Relaxed structures: FeSe2

One point defect at a time was put into FeSe2: Fe vacancy; Fe-on-Se antisite; Se interstitial. The perfect cell has 24 atoms. Its lattice was held, and the atoms relaxed.

A neutral Fe-on-Se antisite in FeSe2 (Pnnm), 24-atom cell, spin-polarized, relaxed in PBE (VASP) (doubtful):
24
Lattice="0 -4.8042 5.7805 0 -4.8042 -5.7805 7.2008 4.8042 0" pbc="T T T"
Fe 0 -4.8 -5.766
Se 5.405 -1.323 -5
Se 3.583 -3.773 -3.659
Fe 0 -3.775 -3.53
Fe 1.763 -2.433 -2.911
Fe 5.378 -2.406 -2.895
Se 0 -5.779 -2.2
Se 3.599 -1.045 -2.116
Se 1.798 -3.446 -0.769
Se 5.405 -3.444 -0.761
Se 5.403 1.359 -0.769
Fe 0 -4.788 -0.003
Fe 3.59 -4.8 0
Fe 3.61 0.004 0
Se 1.772 -6.176 0.752
Se 5.429 -1.372 0.752
Se 1.796 -1.323 0.781
Se 3.618 -3.773 2.121
Se 0 -3.75 2.121
Fe 1.823 -2.406 2.886
Fe 5.438 -2.433 2.87
Se 0 -5.891 3.632
Se 3.602 -1.045 3.665
Se 1.796 -3.444 5.019

A neutral Se interstitial in FeSe2 (Pnnm), 24-atom cell, spin-polarized, relaxed in PBE (VASP) (doubtful):
25
Lattice="0 -4.8042 5.7805 0 -4.8042 -5.7805 7.2008 4.8042 0" pbc="T T T"
Se 5.41 -1.387 -5.086
Se 6.764 0.889 -3.791
Se 1.8 -2.983 -3.039
Fe 5.478 -2.408 -2.96
Se 3.82 -0.949 -2.17
Se 7.191 -1.094 -2.145
Fe 1.8 -1.453 -1.328
Se 5.373 -3.443 -0.838
Se 5.429 1.361 -0.838
Se 1.8 -3.651 -0.685
Fe 3.633 -4.847 -0.063
Fe 3.661 0.011 -0.079
Fe 7.168 -0.043 -0.063
Se 1.8 -6.178 0.598
Se 5.391 -1.387 0.695
Se 1.8 -1.106 0.923
Se 0.04 -3.732 2.028
Se 3.561 -3.732 2.028
Se 4.037 0.889 1.99
Fe 1.8 -2.424 2.826
Fe 5.324 -2.408 2.821
Se 3.61 -1.094 3.636
Se 6.981 -0.949 3.61
Se 1.8 -3.53 4.9
Fe 7.14 0.011 5.702
